Relaxed structures from a DFT study of As on O's site in BeO (P63mc)

They can include metastable forms and reference structures, such as a clean host or a free molecule. Learned potentials proposed many of the starting structures, and made any amorphous part.

A periodic cell (AsBe112O111, charge +4, atomic moments summing to 0.7 μB), relaxed in r2SCAN:
224
Lattice="-1.3454 11.6517 -4.3705 -9.4179 6.991 4.3705 9.4179 -2.3303 8.741" pbc="T T T"
O -1.347 8.535 -2.716
O -2.732 10.798 -2.694
O 0.027 10.825 -2.697
O -4.011 13.189 -2.71
Be -1.346 10.044 -2.139
Be -3.037 12.172 -2.001
O 0.093 3.21 -0.72
O -1.343 5.452 -0.547
O -2.695 7.77 -0.53
O 0.004 7.775 -0.534
O -4.039 10.089 -0.528
O -1.344 10.087 -0.516
O 1.354 10.094 -0.525
O -5.372 12.437 -0.544
O -2.701 12.406 -0.523
O -6.719 14.765 -0.539
Be -1.363 3.933 -0.042
Be -2.7 6.225 -0.003
Be 0.001 6.244 -0.004
Be -4.027 8.532 0.014
Be -1.344 8.528 0.016
Be 1.355 8.537 0.014
Be -2.682 10.828 0.05
Be -5.359 10.896 -0.014
Be 2.703 10.866 0.021
Be -6.728 13.222 -0.006
Be -4.054 13.232 0.035
Be -1.345 13.193 -0.005
Be -8.066 15.515 -0.006
Be -9.402 17.76 0.022
Be 0.001 10.826 0.051
As -0.127 1.392 0.717
O -1.338 3.907 1.625
O 1.346 3.9 1.635
O -2.702 6.224 1.648
O -8.05 10.904 1.603
O -5.355 10.896 1.637
O -9.418 13.208 1.642
O -6.712 13.212 1.643
O -1.346 13.2 1.626
O -8.059 15.515 1.646
O -4.023 3.88 1.65
O -5.394 6.221 1.654
O 0.002 6.221 1.652
O 2.7 6.227 1.652
O -4.059 8.544 1.662
O -1.351 8.541 1.658
O 1.349 8.544 1.658
O -6.776 8.572 1.676
O 4.047 8.551 1.659
O -2.689 10.866 1.664
O 0.002 10.866 1.664
O 2.702 10.871 1.659
O -4.029 13.213 1.656
O -5.372 15.538 1.653
Be -6.657 10.182 2.101
Be -2.697 3.127 2.207
Be 2.702 3.125 2.23
Be -4.038 5.439 2.188
Be 4.039 5.444 2.184
Be -1.369 5.508 2.187
Be 1.369 5.514 2.197
Be -5.376 7.752 2.207
Be -2.696 7.775 2.192
Be 0.001 7.784 2.194
Be 2.697 7.782 2.191
Be -4.022 10.094 2.195
Be -1.341 10.089 2.205
Be 1.352 10.094 2.196
Be 4.037 10.094 2.184
Be -2.688 12.424 2.192
Be -0.001 12.419 2.191
Be -8.058 12.486 2.172
Be -5.368 12.454 2.188
Be -9.414 14.755 2.187
Be -6.707 14.758 2.188
Be -4.035 14.764 2.197
Be -8.013 17.01 2.211
Be -0.002 3.473 2.294
Be 1.692 0.534 2.368
Be -8.312 9.028 3.014
O 1.352 0.756 3.845
O 4.038 0.772 3.847
O -2.684 3.11 3.836
O 0.001 3.103 3.806
O 2.683 3.105 3.85
O 5.374 3.106 3.834
O -6.732 5.446 3.833
O -4.039 5.441 3.837
O -1.343 5.437 3.833
O 1.342 5.433 3.841
O 4.025 5.428 3.834
O -2.695 7.767 3.838
O -0.001 7.764 3.844
O 2.69 7.764 3.845
O 5.371 7.751 3.835
O -6.804 10.042 3.788
O -4.055 10.092 3.838
O -1.351 10.095 3.842
O 1.346 10.096 3.839
O 4.038 10.094 3.842
O -5.386 12.42 3.835
O -2.696 12.42 3.833
O -0.002 12.426 3.834
O -8.053 12.47 3.827
O -6.713 14.77 3.838
O -4.029 14.762 3.845
O -5.395 7.764 3.856
O -8.126 7.836 4.028
Be 2.716 1.562 4.41
Be 5.383 1.561 4.378
Be -4.04 3.892 4.376
Be -1.371 3.898 4.392
Be 1.366 3.89 4.396
Be 4.043 3.883 4.376
Be -5.37 6.197 4.383
Be -2.695 6.22 4.373
Be -0.003 6.224 4.373
Be 2.694 6.215 4.37
Be 5.367 6.184 4.363
Be 6.691 8.415 4.393
Be -4.012 8.545 4.376
Be -1.346 8.547 4.37
Be 1.341 8.548 4.366
Be 4.024 8.534 4.368
Be -5.346 10.898 4.376
Be -2.689 10.873 4.372
Be -0.004 10.871 4.367
Be 2.673 10.874 4.364
Be 5.293 10.903 4.377
Be -8.049 10.985 4.368
Be -6.707 13.238 4.372
Be -4.029 13.205 4.372
Be -1.356 13.174 4.372
Be 1.354 13.175 4.37
Be -5.374 15.541 4.377
Be -2.694 15.525 4.369
Be -6.606 8.55 4.479
O 6.764 -0.771 6.043
O 2.69 1.544 6.025
O 5.377 1.551 6.025
O -1.344 3.886 6.019
O 1.341 3.884 6.04
O 4.03 3.872 6.021
O 6.712 3.897 6.016
O -5.376 6.208 6.036
O -2.684 6.212 6.022
O 0.008 6.211 6.049
O 2.678 6.204 6.045
O 5.36 6.185 6.019
O -4.03 8.543 6.021
O -1.347 8.547 6.02
O 1.344 8.549 6.021
O 4.033 8.538 6.026
O -5.403 10.864 6.008
O -2.704 10.877 6.016
O -0.004 10.88 6.014
O 2.69 10.877 6.015
O -4.037 13.207 6.019
O -1.353 13.205 6.023
O 1.352 13.201 6.02
O -2.671 15.561 6.041
O -6.723 8.533 6.073
Be 6.705 0.789 6.545
Be -0.016 3.089 6.542
Be 2.704 3.087 6.548
Be 8.048 3.163 6.538
Be -1.354 5.435 6.545
Be 1.343 5.429 6.511
Be 4.032 5.407 6.547
Be -2.679 7.767 6.549
Be -0.005 7.792 6.526
Be 2.676 7.774 6.532
Be -1.351 10.113 6.539
Be 1.33 10.113 6.54
Be -0.001 12.426 6.549
Be -4.044 14.752 6.548
Be 4.038 0.768 6.562
Be 5.379 3.106 6.554
Be -4.016 5.429 6.566
Be 6.718 5.429 6.559
Be -5.294 7.744 6.596
Be 5.321 7.679 6.573
Be -4.031 10.1 6.559
Be 3.964 10.085 6.562
Be -2.695 12.424 6.553
Be 2.691 12.431 6.554
Be -1.35 14.739 6.552
O 4.048 0.769 8.209
O 6.751 0.773 8.209
O -0.018 3.082 8.187
O 2.705 3.083 8.19
O 5.383 3.107 8.209
O -4.024 5.442 8.218
O -1.339 5.445 8.221
O 4.035 5.435 8.211
O -2.697 7.769 8.2
O -0.006 7.794 8.204
O 2.701 7.785 8.194
O -1.353 10.12 8.188
O 1.349 10.116 8.191
O -2.697 12.433 8.206
O 0.001 12.435 8.204
O -1.343 14.763 8.222
O 8.06 -1.58 8.282
O 1.343 5.434 8.35
Be -0.058 6.276 8.619
Be 5.373 1.564 8.743
Be 1.343 3.723 8.67
Be 4.042 3.872 8.741
Be -2.7 6.224 8.74
Be 2.769 6.272 8.659
Be -1.389 8.59 8.684
Be 1.359 8.585 8.684
Be -2.701 10.883 8.732
Be -0.004 10.885 8.723
Be -1.346 13.172 8.744
Be 1.37 5.344 10.076
O 1.345 3.829 10.337
O -1.404 8.601 10.338
O 0.074 6.262 10.465
Be -0.074 7.986 10.749
Be 2.704 3.088 10.919
Be -1.335 5.439 10.898

A periodic cell (AsBe52O51, charge +5), relaxed in HSE06:
104
Lattice="6.7271 6.991 0 -2.6908 9.3213 0 4.0363 2.3303 8.741" pbc="T T T"
Be 1.366 3.954 0.048
Be 5.333 6.097 0.023
Be -0.026 6.202 0.011
Be 2.662 6.21 0.014
Be -1.355 8.431 0.025
Be 1.308 8.51 0.015
Be 3.893 8.561 0.023
Be 2.675 10.868 0.025
Be 5.263 10.947 0.027
Be 1.352 13.193 0.015
Be 4.003 13.193 0.015
Be 0.121 10.858 0.141
As -0.115 1.546 0.44
O 4 3.847 1.675
O 1.324 3.858 1.667
O -0.025 6.19 1.663
O 2.67 6.203 1.666
O 5.35 6.204 1.665
O -1.372 8.541 1.669
O 1.31 8.526 1.663
O 4.013 8.523 1.659
O -0.003 10.863 1.714
O 2.69 10.861 1.69
O 5.374 10.861 1.659
O 3.995 13.204 1.691
Be 2.667 3.094 2.249
Be 3.973 5.391 2.188
Be 1.338 5.477 2.215
Be 0.007 7.704 2.213
Be 2.611 7.749 2.211
Be 1.389 10.055 2.216
Be 4.03 10.077 2.216
Be 2.671 12.402 2.163
Be 5.342 12.465 2.202
Be 4.011 14.753 2.218
Be 5.016 7.562 2.36
Be -1.021 9.883 2.373
Be 6.707 10.474 2.367
O 1.317 5.421 3.849
O 4.014 5.443 3.847
O -0.027 7.744 3.847
O 5.364 7.742 3.849
O 2.669 7.758 3.845
O 4.044 10.05 3.834
O 1.303 10.052 3.835
O 2.675 3.108 3.881
O 8.066 7.762 3.856
O 6.711 10.097 3.858
O 5.358 12.411 3.851
O 4.025 14.762 3.862
O 2.668 12.402 3.98
Be 3.96 3.933 4.279
Be 2.673 10.663 4.311
Be 4.091 13.243 4.291
Be 1.332 3.892 4.427
Be 2.634 6.228 4.368
Be 5.374 6.196 4.388
Be 1.31 8.503 4.401
Be 4.007 8.521 4.42
Be 6.711 8.537 4.387
Be 0.001 10.872 4.418
Be 5.343 10.861 4.421
Be 6.707 13.19 4.402
Be 5.39 15.52 4.399
Be 2.672 12.262 5.615
O 2.635 6.221 6.025
O 5.364 6.19 6.05
O 1.317 8.529 6.043
O 4.021 8.52 6.044
O 6.712 8.534 6.025
O 2.671 10.779 5.957
O 5.355 10.869 6.045
O 5.404 15.558 6.027
O 4.118 3.901 6.101
O 9.42 8.561 6.052
O 8.079 10.869 6.059
O 3.946 13.199 6.076
O 6.679 13.19 6.05
Be 3.943 5.53 6.428
Be 2.676 3.094 6.524
Be 4.109 14.895 6.498
Be 2.656 7.784 6.568
Be 5.364 7.795 6.578
Be 8.063 7.79 6.565
Be 1.322 10.066 6.566
Be 4.027 10.069 6.567
Be 6.704 10.083 6.566
Be 5.387 12.386 6.604
Be 8.025 12.425 6.572
Be 6.728 14.74 6.579
Be 5.479 4.178 7.16
O 6.621 5.348 8.164
O 4.025 5.398 8.221
O 8.036 7.735 8.225
O 2.659 7.764 8.227
O 5.36 7.753 8.224
O 4.001 10.087 8.216
O 6.691 10.08 8.218
O 9.383 10.081 8.237
O 5.361 12.409 8.248
O 8.05 12.416 8.239
O 6.692 14.742 8.239
O 8.048 17.085 8.233
O 2.653 12.475 8.35

A periodic cell (AsBe52O51, charge +4, net moment 1 μB), relaxed in HSE06:
104
Lattice="6.7271 6.991 0 -2.6908 9.3213 0 4.0363 2.3303 8.741" pbc="T T T"
Be 1.344 3.968 0.004
Be 5.326 6.08 0.031
Be 2.672 6.217 0.009
Be -1.356 8.443 0.028
Be 1.319 8.519 0.011
Be 3.936 8.558 0.013
Be 2.689 10.863 0.017
Be 1.332 13.174 0.008
Be 4.012 13.174 0.015
Be 0.088 10.856 0.118
As 6.576 8.379 0.703
O 1.333 3.873 1.645
O 5.375 10.877 1.633
O 3.996 3.82 1.675
O 5.317 6.118 1.684
O -0.015 6.181 1.652
O 2.675 6.2 1.665
O -1.343 8.48 1.682
O 1.322 8.523 1.662
O 4.042 8.512 1.661
O -0.017 10.845 1.716
O 2.693 10.85 1.685
O 3.998 13.179 1.686
Be 2.659 3.083 2.238
Be 3.96 5.355 2.197
Be 1.34 5.462 2.2
Be 0.02 7.686 2.213
Be 2.625 7.747 2.203
Be 1.387 10.055 2.216
Be 4.045 10.081 2.203
Be 2.67 12.392 2.177
Be 5.35 12.448 2.189
Be 4.013 14.716 2.219
Be 6.71 10.434 2.304
Be 5.036 7.511 2.359
Be -1.033 9.847 2.375
O 1.314 5.417 3.839
O 5.364 7.737 3.847
O 2.673 7.765 3.833
O 1.314 10.063 3.841
O 4.043 10.063 3.83
O 6.714 10.088 3.826
O 5.364 12.41 3.844
O 2.672 3.101 3.878
O 4.005 5.433 3.852
O -0.014 7.742 3.852
O 8.072 7.747 3.865
O 4.032 14.749 3.854
O 2.669 12.406 3.995
Be 3.962 3.923 4.315
Be 2.628 6.23 4.348
Be 2.678 10.717 4.327
Be 4.09 13.233 4.323
Be 1.332 3.886 4.413
Be 5.383 6.188 4.378
Be 1.317 8.514 4.398
Be 4.008 8.53 4.407
Be 6.714 8.535 4.375
Be 0.004 10.873 4.423
Be 5.351 10.864 4.406
Be 6.709 13.186 4.398
Be 5.389 15.504 4.405
Be 2.693 12.32 5.73
O 5.387 6.222 6
O 2.603 6.257 5.984
O 1.312 8.547 6.04
O 4.023 8.533 6.033
O 6.721 8.549 6.013
O 2.674 10.803 5.979
O 5.361 10.875 6.037
O 6.678 13.192 6.046
O 5.392 15.546 6.031
O 4.085 3.918 6.101
O 9.418 8.568 6.062
O 8.081 10.872 6.054
O 3.962 13.218 6.071
Be 3.936 5.634 6.407
Be 4.089 14.826 6.498
Be 2.682 3.108 6.559
Be 2.651 7.803 6.56
Be 5.378 7.802 6.56
Be 8.058 7.78 6.564
Be 1.323 10.081 6.575
Be 4.03 10.082 6.564
Be 6.711 10.094 6.563
Be 5.362 12.406 6.597
Be 8.025 12.43 6.564
Be 6.723 14.742 6.577
Be 5.154 4.357 7.376
O 4.113 5.519 8.031
O 6.639 5.365 8.178
O 8.034 7.723 8.219
O 2.668 7.767 8.211
O 5.379 7.793 8.208
O 4.006 10.101 8.211
O 6.706 10.091 8.216
O 5.359 12.414 8.247
O 8.072 12.415 8.223
O 6.696 14.738 8.234
O 8.05 17.075 8.24
O 9.382 10.055 8.29
O 2.611 12.49 8.411
Be 4.018 8.54 8.737
Be 9.394 13.229 8.705

A periodic cell (AsBe52O51, charge +3, net moment 2 μB), relaxed in HSE06:
104
Lattice="6.7271 6.991 0 -2.6908 9.3213 0 4.0363 2.3303 8.741" pbc="T T T"
Be 0.001 6.196 0.003
Be 2.69 6.204 0.003
Be 1.337 8.526 0.015
Be 2.697 10.859 0.015
Be 1.351 13.181 0.018
Be 4.028 13.177 0.02
Be -1.354 8.448 0.067
Be 0.061 10.895 0.068
As 6.923 8.412 1.309
O 1.391 3.907 1.659
O 5.354 6.14 1.663
O 0.02 6.169 1.661
O 2.712 6.205 1.665
O -1.292 8.447 1.717
O 1.345 8.517 1.674
O 4.022 8.513 1.653
O 0.091 10.836 1.722
O 2.737 10.854 1.681
O 5.397 10.882 1.652
O 1.352 13.156 1.692
O 4.029 13.186 1.687
Be 2.716 3.083 2.234
Be 4.005 5.36 2.196
Be 1.39 5.468 2.199
Be 0.059 7.663 2.229
Be 2.654 7.75 2.202
Be 1.454 10.057 2.217
Be 4.067 10.075 2.204
Be 2.705 12.397 2.203
Be 5.37 12.45 2.196
Be 4.036 14.712 2.232
Be 5.037 7.529 2.318
Be 6.754 10.491 2.317
Be -0.892 9.806 2.445
O 1.352 5.417 3.841
O 5.386 7.737 3.831
O 2.703 7.751 3.844
O 4.056 10.068 3.844
O 6.737 10.084 3.829
O 5.397 12.402 3.842
O 2.697 3.083 3.881
O 4.04 5.416 3.86
O 0.017 7.733 3.868
O 8.123 7.713 3.916
O 1.362 10.057 3.855
O 2.689 12.406 3.948
O 4.05 14.738 3.86
Be 4.006 3.888 4.315
Be 1.353 3.883 4.394
Be 2.678 6.212 4.373
Be 5.409 6.181 4.394
Be 1.355 8.506 4.41
Be 4.029 8.534 4.41
Be 6.744 8.519 4.385
Be 0.042 10.846 4.426
Be 2.704 10.786 4.357
Be 5.368 10.859 4.408
Be 4.097 13.206 4.357
Be 6.74 13.176 4.405
Be 5.398 15.468 4.449
O 2.671 6.222 6.009
O 5.406 6.219 6.016
O 1.34 8.529 6.05
O 4.037 8.533 6.04
O 6.732 8.534 6.017
O 9.416 8.497 6.038
O 2.688 10.836 6.024
O 5.369 10.86 6.038
O 8.043 10.864 6.012
Be 2.732 12.381 6.012
O 4.049 13.191 6.026
O 6.721 13.182 6.046
O 4.037 3.866 6.136
O 5.379 15.495 6.065
Be 4.035 5.589 6.478
Be 9.274 9.999 6.489
Be 8.054 7.722 6.573
Be 2.679 7.774 6.575
Be 5.392 7.78 6.564
Be 1.342 10.062 6.587
Be 4.041 10.079 6.581
Be 6.7 10.082 6.568
Be 5.39 12.404 6.584
Be 8.059 12.423 6.566
Be 4.041 14.739 6.586
Be 6.731 14.73 6.591
Be 3.979 3.903 7.767
O 4.028 5.468 8.123
O 9.372 10.067 8.128
O 6.717 5.407 8.239
O 8.062 7.737 8.221
O 2.685 7.762 8.224
O 5.384 7.763 8.209
O 4.016 10.104 8.228
O 6.712 10.085 8.213
O 5.356 12.414 8.236
O 8.072 12.41 8.218
O 6.725 14.736 8.241
O 8.071 17.078 8.241
O 2.521 12.506 8.556
Be 5.398 6.23 8.723
Be 9.395 8.496 8.726
Be 8.044 10.865 8.725
Be 9.401 13.208 8.724

A periodic cell (AsBe52O51, charge +2, net moment 3 μB), relaxed in HSE06:
104
Lattice="6.7271 6.991 0 -2.6908 9.3213 0 4.0363 2.3303 8.741" pbc="T T T"
Be 2.701 10.879 0.002
Be 1.345 13.194 0.002
Be 4.029 13.21 0.003
As 6.729 8.545 1.477
O 1.369 3.93 1.663
O 4.025 3.859 1.663
O 0.008 6.201 1.654
O 2.702 6.226 1.661
O 5.335 6.173 1.663
O -1.313 8.501 1.658
O 1.33 8.544 1.655
O 3.983 8.538 1.656
O 0.057 10.858 1.664
O 2.719 10.88 1.66
O 5.37 10.934 1.657
O 4.019 13.226 1.66
Be 2.704 3.099 2.213
Be 3.996 5.371 2.198
Be 1.377 5.492 2.193
Be 0.031 7.712 2.197
Be 2.628 7.773 2.194
Be 1.423 10.093 2.192
Be 4.039 10.111 2.207
Be 2.692 12.428 2.197
Be 5.348 12.496 2.192
Be 4.027 14.753 2.207
Be 4.997 7.551 2.355
Be -0.963 9.871 2.36
Be 6.727 10.542 2.357
O 1.347 5.443 3.835
O 0.003 7.763 3.842
O 2.688 7.77 3.837
O 1.354 10.091 3.835
O 4.044 10.097 3.843
O 5.383 12.434 3.836
O 4.038 14.762 3.842
O 2.696 3.105 3.868
O 4.032 5.423 3.86
O 5.346 7.748 3.874
O 8.107 7.743 3.877
O 6.727 10.138 3.875
O 2.687 12.43 3.861
Be 1.363 3.908 4.402
Be 4.042 3.878 4.375
Be 2.679 6.225 4.372
Be 5.393 6.187 4.401
Be 1.343 8.541 4.387
Be 6.727 8.545 4.381
Be 4.007 8.562 4.415
Be 0.031 10.873 4.402
Be 2.695 10.864 4.367
Be 5.353 10.895 4.415
Be 4.046 13.209 4.368
Be 6.729 13.206 4.387
Be 5.384 15.497 4.418
O 2.677 6.234 6.007
O 5.4 6.222 6.018
O 1.34 8.548 6.028
O 4.033 8.544 6.037
O 6.731 8.548 6.012
O 9.416 8.524 6.019
O 2.696 10.852 6.005
O 5.372 10.88 6.037
O 8.057 10.886 6.019
O 4.06 13.208 6.006
O 6.733 13.207 6.028
O 5.381 15.522 6.04
O 4.037 3.883 6.131
Be 4.033 5.545 6.485
Be 9.329 10.045 6.49
Be 2.787 12.372 6.479
Be 8.063 7.749 6.561
Be 2.679 7.785 6.564
Be 5.389 7.781 6.558
Be 1.348 10.087 6.561
Be 4.04 10.088 6.567
Be 6.711 10.099 6.558
Be 5.402 12.431 6.565
Be 8.068 12.441 6.561
Be 4.045 14.752 6.566
Be 6.732 14.755 6.573
Be 4.041 3.883 7.927
O 4.037 5.487 8.129
O 9.377 10.072 8.132
O 2.737 12.401 8.127
O 6.721 5.427 8.218
O 2.685 7.779 8.211
O 5.388 7.772 8.205
O 8.065 7.756 8.209
O 4.04 10.092 8.209
O 6.722 10.095 8.204
O 5.396 12.428 8.213
O 8.084 12.427 8.214
O 6.728 14.758 8.22
O 8.07 17.098 8.216
Be 5.396 6.233 8.72
Be 4.039 8.543 8.733
Be 6.728 8.546 8.736
Be 9.402 8.521 8.721
Be 2.702 10.852 8.72
Be 5.381 10.873 8.733
Be 8.048 10.877 8.718
Be 4.064 13.2 8.722
Be 9.407 13.231 8.72

A periodic cell (AsBe52O51, charge +1, net moment 2 μB), relaxed in HSE06:
104
Lattice="6.7271 6.991 0 -2.6908 9.3213 0 4.0363 2.3303 8.741" pbc="T T T"
Be 2.7 10.878 0.007
Be 1.343 13.195 0.003
Be 4.029 13.215 0.006
As 6.754 8.559 1.588
O 1.365 3.935 1.659
O 4.018 3.858 1.659
O 0.02 6.191 1.653
O 2.696 6.221 1.658
O 5.322 6.172 1.661
O -1.273 8.42 1.654
O 1.337 8.536 1.652
O 3.957 8.539 1.655
O 0.081 10.845 1.659
O 2.711 10.88 1.658
O 5.315 11.011 1.653
O 4.003 13.242 1.658
Be 2.688 3.084 2.202
Be 3.995 5.374 2.195
Be 1.371 5.468 2.194
Be 0.041 7.7 2.198
Be 2.629 7.768 2.193
Be 1.409 10.088 2.191
Be 4.043 10.121 2.196
Be 2.686 12.429 2.191
Be 5.341 12.513 2.192
Be 4.035 14.767 2.197
Be 5.013 7.578 2.334
Be -1.057 9.864 2.285
Be 6.658 10.467 2.295
O 1.351 5.445 3.841
O 2.689 7.769 3.841
O 1.363 10.088 3.839
O 4.047 10.101 3.842
O 5.38 12.449 3.843
O 4.039 14.768 3.841
O 2.692 3.099 3.859
O 4.031 5.423 3.855
O 5.341 7.749 3.876
O 8.121 7.73 3.885
O 0.013 7.756 3.851
O 6.721 10.157 3.885
O 2.688 12.431 3.853
Be 1.355 3.905 4.39
Be 4.037 3.874 4.374
Be 2.682 6.223 4.372
Be 5.392 6.191 4.393
Be 1.346 8.541 4.387
Be 4.012 8.564 4.408
Be 6.739 8.55 4.367
Be 0.027 10.862 4.389
Be 2.697 10.866 4.364
Be 5.361 10.902 4.408
Be 4.043 13.215 4.366
Be 6.732 13.206 4.388
Be 5.393 15.505 4.41
O 2.681 6.233 6.008
O 5.4 6.221 6.014
O 1.343 8.549 6.031
O 4.036 8.547 6.033
O 6.733 8.548 6.009
O 9.422 8.53 6.02
O 2.698 10.855 6.003
O 5.375 10.882 6.037
O 8.066 10.886 6.019
O 4.058 13.211 6.005
O 6.736 13.205 6.033
O 5.384 15.522 6.043
O 4.04 3.884 6.091
Be 2.631 3.07 6.497
Be 4.036 5.518 6.491
Be 2.768 12.385 6.484
Be 2.684 7.783 6.564
Be 5.391 7.778 6.554
Be 8.069 7.754 6.556
Be 1.35 10.094 6.561
Be 4.042 10.092 6.565
Be 6.719 10.1 6.553
Be 5.399 12.432 6.564
Be 8.075 12.437 6.563
Be 4.044 14.752 6.566
Be 6.733 14.756 6.572
Be 4.05 3.885 8.09
O 4.039 5.494 8.121
O 9.383 10.076 8.139
O 2.748 12.396 8.115
O 6.722 5.426 8.217
O 2.687 7.786 8.206
O 5.39 7.772 8.2
O 8.068 7.758 8.206
O 4.047 10.09 8.202
O 6.727 10.094 8.2
O 5.4 12.426 8.209
O 8.085 12.428 8.215
O 6.729 14.759 8.219
O 8.072 17.1 8.214
Be 5.39 6.23 8.73
Be 4.043 8.543 8.738
Be 6.729 8.545 8.736
Be 9.406 8.53 8.73
Be 2.708 10.851 8.737
Be 5.385 10.87 8.735
Be 8.057 10.878 8.729
Be 4.063 13.194 8.734
Be 9.408 13.235 8.738

A periodic cell (AsBe52O51, net moment 1 μB), relaxed in HSE06:
104
Lattice="6.7271 6.991 0 -2.6908 9.3213 0 4.0363 2.3303 8.741" pbc="T T T"
Be 2.702 10.872 0.004
Be 4.029 13.22 0.004
O 0.016 6.194 1.647
O 2.689 6.218 1.646
O 1.341 8.532 1.647
As 6.753 8.563 1.587
O 1.352 3.934 1.653
O 4.011 3.855 1.651
O 5.318 6.176 1.656
O -1.271 8.425 1.657
O 3.963 8.531 1.655
O 0.073 10.835 1.657
O 2.71 10.874 1.652
O 5.317 11.011 1.654
O 4.001 13.246 1.652
Be 2.668 3.075 2.19
Be 3.996 5.383 2.182
Be 1.363 5.459 2.184
Be 0.039 7.704 2.193
Be 2.641 7.765 2.186
Be 1.4 10.086 2.184
Be 4.051 10.109 2.189
Be 2.683 12.428 2.179
Be 5.341 12.509 2.185
Be 4.031 14.783 2.188
Be -1.096 9.875 2.325
Be 6.648 10.424 2.324
Be 5.07 7.607 2.357
O 2.681 3.092 3.841
O 1.349 5.447 3.833
O 4.024 5.421 3.835
O 2.68 7.771 3.837
O 1.365 10.085 3.832
O 4.048 10.098 3.841
O 2.69 12.426 3.83
O 5.376 12.453 3.839
O 4.036 14.77 3.837
O 0.012 7.749 3.851
O 5.311 7.733 3.921
O 8.146 7.707 3.932
O 6.714 10.188 3.926
Be 6.736 8.549 4.317
Be 1.353 3.907 4.392
Be 4.03 3.871 4.357
Be 2.681 6.221 4.361
Be 5.38 6.187 4.396
Be 1.342 8.54 4.383
Be 4.006 8.558 4.415
Be 0.029 10.859 4.394
Be 2.698 10.864 4.355
Be 5.358 10.907 4.417
Be 4.037 13.218 4.358
Be 6.731 13.202 4.384
Be 5.394 15.499 4.423
O 4.039 3.883 6.005
O 2.674 6.233 5.991
O 5.401 6.212 6.01
O 1.341 8.545 6.029
O 6.731 8.548 6.003
O 9.429 8.531 6.018
O 4.027 8.55 6.041
O 2.693 10.852 5.988
O 5.365 10.886 6.045
O 8.069 10.892 6.015
O 4.055 13.212 5.99
O 6.731 13.203 6.03
O 5.382 15.513 6.054
Be 2.662 3.089 6.492
Be 4.031 5.483 6.479
Be 5.39 7.773 6.544
Be 8.069 7.761 6.547
Be 6.723 10.098 6.544
Be 2.734 12.401 6.472
Be 2.683 7.775 6.564
Be 1.349 10.098 6.558
Be 4.031 10.098 6.567
Be 5.387 12.434 6.565
Be 8.076 12.434 6.559
Be 4.035 14.746 6.567
Be 6.731 14.753 6.574
O 4.031 5.516 8.069
O 9.365 10.068 8.093
O 2.761 12.384 8.065
O 6.716 5.422 8.216
O 2.681 7.785 8.204
O 5.388 7.771 8.194
O 8.065 7.755 8.202
O 4.042 10.089 8.204
O 6.724 10.095 8.195
O 5.398 12.428 8.209
O 8.085 12.427 8.211
O 6.728 14.757 8.219
O 8.07 17.101 8.211
Be 4.052 3.89 8.328
Be 5.365 6.216 8.719
Be 4.04 8.542 8.731
Be 6.725 8.544 8.726
Be 9.405 8.553 8.72
Be 2.703 10.875 8.732
Be 5.384 10.869 8.73
Be 8.075 10.866 8.72
Be 4.035 13.181 8.727
Be 9.424 13.221 8.731
Be 5.371 15.525 8.74

A periodic cell (AsBe52O51, charge -1), relaxed in HSE06:
104
Lattice="6.7271 6.991 0 -2.6908 9.3213 0 4.0363 2.3303 8.741" pbc="T T T"
Be -1.338 8.56 0.006
Be -0.005 10.853 0.008
Be 2.709 10.871 0.013
Be 5.401 10.883 0.007
Be 1.332 13.195 0.006
Be 4.034 13.223 0.013
O 0.016 6.212 1.649
O 2.688 6.233 1.648
O 1.334 8.532 1.649
As 6.729 8.544 1.647
O 4.013 3.843 1.653
O 1.396 4 1.652
O 5.28 6.115 1.652
O -1.27 8.443 1.657
O 3.912 8.534 1.651
O 0.137 10.835 1.658
O 2.739 10.876 1.657
O 5.346 11.014 1.656
O 4.013 13.247 1.657
Be 2.658 3.067 2.181
Be 3.987 5.373 2.183
Be 1.371 5.485 2.185
Be 0.028 7.723 2.193
Be 2.641 7.77 2.188
Be 1.428 10.086 2.184
Be 4.088 10.09 2.184
Be 2.691 12.429 2.178
Be 5.352 12.505 2.187
Be 4.019 14.808 2.181
Be 5.12 7.621 2.292
Be -1.087 9.944 2.3
Be 6.728 10.399 2.295
O 2.68 3.09 3.843
O 4.012 5.413 3.841
O 1.35 5.459 3.84
O 2.67 7.771 3.846
O 1.381 10.085 3.839
O 4.057 10.097 3.843
O 2.694 12.427 3.832
O 5.376 12.463 3.844
O 4.032 14.775 3.838
O 5.28 7.715 3.93
O 8.169 7.702 3.936
O 0.013 7.751 3.856
O 6.723 10.213 3.933
Be 6.727 8.546 4.225
Be 1.354 3.913 4.394
Be 4.026 3.869 4.356
Be 2.682 6.224 4.368
Be 5.368 6.193 4.392
Be 1.343 8.542 4.387
Be 4.009 8.548 4.408
Be 0.034 10.858 4.394
Be 2.71 10.864 4.355
Be 5.37 10.909 4.407
Be 4.037 13.226 4.357
Be 6.733 13.207 4.387
Be 5.393 15.507 4.414
O 4.038 3.881 6
O 2.679 6.234 6
O 5.398 6.207 6.015
O 1.338 8.548 6.037
O 6.73 8.549 5.99
O 9.433 8.53 6.018
O 4.022 8.554 6.045
O 2.695 10.857 5.992
O 5.366 10.89 6.043
O 8.074 10.897 6.016
O 4.054 13.213 5.993
O 6.734 13.205 6.036
O 5.381 15.511 6.054
Be 2.664 3.089 6.5
Be 4.035 5.474 6.495
Be 5.394 7.776 6.534
Be 8.061 7.766 6.538
Be 6.726 10.092 6.534
Be 2.726 12.408 6.485
Be 2.685 7.776 6.57
Be 1.349 10.103 6.566
Be 4.033 10.101 6.568
Be 5.386 12.434 6.569
Be 8.082 12.433 6.567
Be 4.032 14.747 6.57
Be 6.728 14.756 6.579
O 4.033 5.511 8.079
O 9.356 10.061 8.084
O 2.758 12.389 8.073
O 6.716 5.421 8.217
O 2.683 7.787 8.208
O 5.385 7.776 8.189
O 8.058 7.752 8.195
O 4.041 10.096 8.204
O 6.721 10.095 8.188
O 5.403 12.429 8.208
O 8.089 12.43 8.214
O 6.73 14.759 8.222
O 8.071 17.102 8.214
Be 4.039 3.883 8.411
Be 5.365 6.215 8.739
Be 4.041 8.548 8.734
Be 6.723 8.546 8.727
Be 9.399 8.555 8.739
Be 5.387 10.871 8.734
Be 8.08 10.862 8.738
